Relaxed structures: InAgF2Cl2

Hydrostatic pressure was applied to InAgF2Cl2. The atoms and the lattice relaxed at each pressure.

InAgF2Cl2 (P4mm), unstable to distortion according to a learned potential, relaxed in PBE+D3(BJ):
{"group": "P4mm", "cell": {"a": 3.702, "c": 7.954}, "sites": [["Ag", "1a", 0, 0, 0.7217], ["Cl", "1a", 0, 0, 0.3466], ["Cl", "1b", 0.5, 0.5, 0.6905], ["F", "2c", 0, 0.5, 0.0378], ["In", "1b", 0.5, 0.5, 0.1656]]}

InAgF2Cl2 (P4mm), at 1 GPa, relaxed in PBE+D3(BJ):
{"group": "P4mm", "cell": {"a": 3.683, "c": 7.754}, "sites": [["Ag", "1a", 0, 0, 0.7289], ["Cl", "1a", 0, 0, 0.3486], ["Cl", "1b", 0.5, 0.5, 0.6848], ["F", "2c", 0, 0.5, 0.0345], ["In", "1b", 0.5, 0.5, 0.1687]]}

InAgF2Cl2 (P4mm), at 2 GPa, relaxed in PBE+D3(BJ):
{"group": "P4mm", "cell": {"a": 3.667, "c": 7.597}, "sites": [["Ag", "1a", 0, 0, 0.7337], ["Cl", "1a", 0, 0, 0.3503], ["Cl", "1b", 0.5, 0.5, 0.6796], ["F", "2c", 0, 0.5, 0.0323], ["In", "1b", 0.5, 0.5, 0.1718]]}

InAgF2Cl2 (P4mm), at 3 GPa, relaxed in PBE+D3(BJ):
{"group": "P4mm", "cell": {"a": 3.654, "c": 7.464}, "sites": [["Ag", "1a", 0, 0, 0.7373], ["Cl", "1a", 0, 0, 0.3517], ["Cl", "1b", 0.5, 0.5, 0.6747], ["F", "2c", 0, 0.5, 0.0308], ["In", "1b", 0.5, 0.5, 0.1748]]}
